Computed properties of Ca2Bi2Te5 (P-3m1)

This crystal was built from Pb2Bi2Te5 (P-3m1) by replacing Pb by Ca.

We optimised the atoms and lattice with plane-wave rVV10 in our DFT code, keeping the symmetry. For comparison we relaxed it with r2SCAN+rVV10 (our DFT code).

Computing times, on virtual CPUs of a shared Intel Xeon (Granite Rapids) server
Method | k-points | One run
rVV10 (our DFT code) | 8×8×2 | 23 s on 1 CPU
r2SCAN+rVV10 (our DFT code) | 8×8×2 | 53 s on 1 CPU
HSE06 (VASP) | 5×5×1 | not given
One run is the wall time to compute the 9-atom cell from scratch, at fixed geometry with those k-points, plus any analysis of its bands, orbitals and charges, which differs between methods.

A machine-learned potential finds that this structure, once disturbed, distorts and gains at least 108 meV per atom. The density of states is a broadened average over interpolated bands, and can be 20% or more from the value at the Fermi level itself. The geometry comes from the rVV10 functional, which tends to make lattice constants too large, by up to about 3%.

{"space_group": "P-3m1 (No. 164)", "abc_angstrom": [4.761, 4.761, 16.66], "angles": [90, 90, 120], "sites": [["Te", "2d", 0.6667, 0.3333, 0.4141], ["Te", "2d", 0.3333, 0.6667, 0.2112], ["Te", "1a", 0, 0, 0], ["Ca", "2c", 0, 0, 0.3416], ["Bi", "2d", 0.6667, 0.3333, 0.1119]]}

Property | rVV10 | r2SCAN+rVV10
Formation energy (eV/atom) | −0.592 | n/a
Volume per atom (Å³) | 36.34 | 35.16
Density of states at E_F (states/eV per atom) | 0.72 | 0.65
Highest phonon at Γ (cm⁻¹) | 189 | 202

It has no band gap in rVV10, and the states at the Fermi level are mainly Te p and Bi p.

At 0 K, rVV10 finds a vibration that is very soft or unstable.